Relaxed structures: Fe3Pd

Films of Fe3Pd with (111) faces were cut to different thicknesses. Each has the bulk's composition, and bare surfaces. The in-plane lattice was held at the bulk's, and all atoms relaxed.

The (111) surface of Fe3Pd (Pm-3m), 4.3 Å film, spin-polarized, relaxed in PBE (Quantum ESPRESSO):
8
Lattice="5.2817 0 0 -2.6408 4.5741 0 0 0 15.1525" pbc="T T F"
Fe 0 1.492 6.535
Pd 2.641 1.525 6.474
Fe -1.349 3.828 6.535
Fe 1.349 3.828 6.535
Fe 1.292 0.746 8.617
Fe 3.99 0.746 8.617
Fe 2.641 3.082 8.617
Pd 0 3.049 8.679
